Relaxed structures: CoGa

In CoGa, every Co atom was replaced by Fe or Rh. Each began in the structure of CoGa, and the atoms and the lattice relaxed within its symmetry.

CoGa (Pm-3m), relaxed in rSCAN (VASP):
{"group": "Pm-3m", "cell": {"a": 2.845}, "sites": [["Co", "1a", 0, 0, 0], ["Ga", "1b", 0.5, 0.5, 0.5]]}

CoGa (Pm-3m), relaxed in TM (VASP):
{"group": "Pm-3m", "cell": {"a": 2.842}, "sites": [["Co", "1a", 0, 0, 0], ["Ga", "1b", 0.5, 0.5, 0.5]]}

RhGa (Pm-3m), held on the lattice of CoGa, relaxed in LDA (VASP):
{"group": "Pm-3m", "cell": {"a": 2.812}, "sites": [["Ga", "1b", 0.5, 0.5, 0.5], ["Rh", "1a", 0, 0, 0]]}

RhGa (Pm-3m), held on the lattice of CoGa, relaxed in rSCAN (VASP):
{"group": "Pm-3m", "cell": {"a": 2.845}, "sites": [["Ga", "1b", 0.5, 0.5, 0.5], ["Rh", "1a", 0, 0, 0]]}

RhGa (Pm-3m), held on the lattice of CoGa, relaxed in TM (VASP):
{"group": "Pm-3m", "cell": {"a": 2.842}, "sites": [["Ga", "1b", 0.5, 0.5, 0.5], ["Rh", "1a", 0, 0, 0]]}
